Relaxed structures: RbCdIrCl6

In RbCdIrCl6, a fraction x of the Cl atoms was replaced by Br. Every composition used one cell of 9 atoms with 6 of these sites, and the atoms and the lattice relaxed.

RbCdIrCl6 (P312), relaxed in LDA (VASP):
{"group": "P312", "cell": {"a": 6.422, "c": 6.927}, "sites": [["Cd", "1d", "1/3", "2/3", 0.5], ["Cl", "6l", 0.3786, 0.0328, 0.6943], ["Ir", "1f", "2/3", "1/3", 0.5], ["Rb", "1a", 0, 0, 0]]}

RbCdIrCl6 (P312), relaxed in TM (VASP):
{"group": "P312", "cell": {"a": 6.473, "c": 7.261}, "sites": [["Cd", "1d", "1/3", "2/3", 0.5], ["Cl", "6l", 0.3763, 0.0332, 0.6889], ["Ir", "1f", "2/3", "1/3", 0.5], ["Rb", "1a", 0, 0, 0]]}

RbCdIrCl6 (P312), relaxed in HISS (our DFT code):
{"group": "P312", "cell": {"a": 6.532, "c": 7.277}, "sites": [["Cd", "1d", "1/3", "2/3", 0.5], ["Cl", "6l", 0.3811, 0.0336, 0.6861], ["Ir", "1f", "2/3", "1/3", 0.5], ["Rb", "1a", 0, 0, 0]]}

RbCdIrBrCl5 (P1), relaxed in PBEsol (our DFT code):
9
Lattice="6.4835 0.008 -0.2282 -3.2349 5.7364 0.0955 -0.2489 -0.0232 7.2373" pbc="T T T"
Rb 3.036 5.731 -0.03
Cl 4.149 3.472 2.041
Cl 3.936 0.18 2.125
Cl 1.197 2.011 2.205
Ir 3.15 1.915 3.476
Cd -0.096 3.823 3.607
Cl 5.114 1.973 4.732
Cl 2.234 3.597 4.804
Br 2.246 0.199 5.003

RbCdIrBrCl5 (P1), relaxed in r2SCAN (our DFT code):
9
Lattice="6.5048 0.0081 -0.2369 -3.2455 5.7663 0.0999 -0.2558 -0.0229 7.343" pbc="T T T"
Rb 3.038 5.76 -0.045
Cl 4.155 3.499 2.069
Cl 3.956 0.175 2.157
Cl 1.187 2.012 2.239
Ir 3.158 1.924 3.528
Cd -0.1 3.845 3.653
Cl 5.142 1.99 4.796
Cl 2.236 3.62 4.873
Br 2.252 0.196 5.081

RbCdIrBrCl5 (P1), relaxed in TM (VASP):
9
Lattice="6.4122 0.0146 -0.2731 -3.1937 5.7317 0.1108 -0.2941 -0.0322 7.3082" pbc="T T T"
Rb 2.976 5.728 -0.066
Cl 4.065 3.474 2.007
Cl 3.878 0.165 2.106
Cl 1.122 1.989 2.215
Ir 3.098 1.908 3.488
Cd -0.121 3.837 3.646
Cl 5.088 1.954 4.739
Cl 2.223 3.621 4.836
Br 2.193 0.208 5.067

RbCdIrBrCl5 (P1), relaxed in HISS (our DFT code):
9
Lattice="6.5165 0.0085 -0.2175 -3.2509 5.7525 0.0935 -0.2345 -0.0187 7.3385" pbc="T T T"
Rb 3.061 5.751 -0.033
Cl 4.177 3.493 2.1
Cl 3.971 0.182 2.177
Cl 1.214 2.018 2.251
Ir 3.173 1.923 3.536
Cd -0.089 3.832 3.651
Cl 5.141 1.994 4.803
Cl 2.235 3.6 4.875
Br 2.273 0.194 5.064

RbCdIrBr4Cl2 (C2), relaxed in PBEsol (our DFT code):
{"group": "C2", "cell": {"a": 6.635, "b": 11.78, "c": 7.419, "beta": 93.51}, "sites": [["Br", "4c", 0.1179, 0.5132, 0.2988], ["Br", "4c", 0.14, 0.8083, 0.3005], ["Cd", "2b", 0, 0.3308, 0.5], ["Cl", "4c", 0.1925, 0.1699, 0.33], ["Ir", "2b", 0, 0.6639, 0.5], ["Rb", "2a", 0, 0.0227, 0]]}

RbCdIrBr4Cl2 (C2), relaxed in LDA (VASP):
{"group": "C2", "cell": {"a": 6.525, "b": 11.673, "c": 7.137, "beta": 93.81}, "sites": [["Br", "4c", 0.1156, 0.5129, 0.2893], ["Br", "4c", 0.1376, 0.8088, 0.292], ["Cd", "2b", 0, 0.3325, 0.5], ["Cl", "4c", 0.1871, 0.17, 0.3255], ["Ir", "2b", 0, 0.6638, 0.5], ["Rb", "2a", 0, 0.0203, 0]]}

RbCdIrBr4Cl2 (C2), relaxed in TM (VASP):
{"group": "C2", "cell": {"a": 6.572, "b": 11.776, "c": 7.481, "beta": 94.08}, "sites": [["Br", "4c", 0.1181, 0.5131, 0.2963], ["Br", "4c", 0.1345, 0.8094, 0.2984], ["Cd", "2b", 0, 0.3326, 0.5], ["Cl", "4c", 0.1848, 0.1684, 0.3301], ["Ir", "2b", 0, 0.6635, 0.5], ["Rb", "2a", 0, 0.0219, 0]]}

RbCdIrBr4Cl2 (C2), relaxed in HISS (our DFT code):
{"group": "C2", "cell": {"a": 6.672, "b": 11.825, "c": 7.524, "beta": 93.23}, "sites": [["Br", "4c", 0.1196, 0.513, 0.302], ["Br", "4c", 0.142, 0.808, 0.3027], ["Cd", "2b", 0, 0.3302, 0.5], ["Cl", "4c", 0.1943, 0.1707, 0.3302], ["Ir", "2b", 0, 0.664, 0.5], ["Rb", "2a", 0, 0.0226, 0]]}

RbCdIrBr5Cl (P1), relaxed in PBEsol (our DFT code):
9
Lattice="6.7343 0.057 -0.0935 -3.3177 5.8728 -0.0661 -0.102 -0.142 7.4899" pbc="T T T"
Rb 0.075 0.133 0.129
Br 4.391 3.551 2.129
Br 4.129 0.084 2.173
Cl 1.359 2.024 2.353
Ir 3.313 1.909 3.635
Cd -0.031 3.85 3.685
Br 5.375 1.942 4.992
Br 2.363 0.175 5.127
Br 2.337 3.669 5.071

RbCdIrBr5Cl (P1), relaxed in r2SCAN (our DFT code):
9
Lattice="6.777 0.0595 -0.0937 -3.337 5.9093 -0.0713 -0.1015 -0.1479 7.5818" pbc="T T T"
Rb 0.082 0.135 0.116
Br 4.167 0.08 2.201
Br 4.411 3.582 2.154
Cl 1.36 2.027 2.386
Ir 3.336 1.919 3.683
Cd -0.029 3.87 3.717
Br 5.414 1.963 5.057
Br 2.345 3.69 5.138
Br 2.383 0.167 5.193

RbCdIrBr5Cl (P1), relaxed in TM (VASP):
9
Lattice="6.7009 0.0704 -0.0991 -3.2894 5.8521 -0.0711 -0.1074 -0.151 7.5309" pbc="T T T"
Rb 0.08 0.132 0.125
Br 4.362 3.554 2.114
Br 4.118 0.072 2.166
Cl 1.33 2.007 2.356
Ir 3.301 1.904 3.651
Cd -0.034 3.843 3.709
Br 5.374 1.922 5.02
Br 2.346 3.688 5.103
Br 2.33 0.181 5.171

RbCdIrBr5Cl (P1), relaxed in HISS (our DFT code):
9
Lattice="6.771 0.0501 -0.0899 -3.3422 5.9027 -0.0683 -0.097 -0.1411 7.5947" pbc="T T T"
Rb 0.078 0.131 0.114
Br 4.166 0.087 2.229
Br 4.409 3.569 2.183
Cl 1.369 2.025 2.4
Ir 3.331 1.915 3.692
Cd -0.029 3.864 3.724
Br 5.394 1.969 5.063
Br 2.333 3.67 5.134
Br 2.39 0.166 5.185

RbCdIrBr6 (P312), relaxed in PBEsol (our DFT code):
{"group": "P312", "cell": {"a": 6.831, "c": 7.57}, "sites": [["Br", "6l", 0.3788, 0.032, 0.69], ["Cd", "1d", "1/3", "2/3", 0.5], ["Ir", "1f", "2/3", "1/3", 0.5], ["Rb", "1a", 0, 0, 0]]}

RbCdIrBr6 (P312), relaxed in r2SCAN (our DFT code):
{"group": "P312", "cell": {"a": 6.877, "c": 7.663}, "sites": [["Br", "6l", 0.3778, 0.0313, 0.6901], ["Cd", "1d", "1/3", "2/3", 0.5], ["Ir", "1f", "2/3", "1/3", 0.5], ["Rb", "1a", 0, 0, 0]]}

RbCdIrBr6 (P312), relaxed in LDA (VASP):
{"group": "P312", "cell": {"a": 6.744, "c": 7.291}, "sites": [["Br", "6l", 0.377, 0.0305, 0.6972], ["Cd", "1d", "1/3", "2/3", 0.5], ["Ir", "1f", "2/3", "1/3", 0.5], ["Rb", "1a", 0, 0, 0]]}

RbCdIrBr6 (P312), relaxed in TM (VASP):
{"group": "P312", "cell": {"a": 6.803, "c": 7.628}, "sites": [["Br", "6l", 0.3746, 0.0312, 0.6911], ["Cd", "1d", "1/3", "2/3", 0.5], ["Ir", "1f", "2/3", "1/3", 0.5], ["Rb", "1a", 0, 0, 0]]}

RbCdIrBr6 (P312), relaxed in HISS (our DFT code):
{"group": "P312", "cell": {"a": 6.867, "c": 7.67}, "sites": [["Br", "6l", 0.3796, 0.032, 0.6882], ["Cd", "1d", "1/3", "2/3", 0.5], ["Ir", "1f", "2/3", "1/3", 0.5], ["Rb", "1a", 0, 0, 0]]}
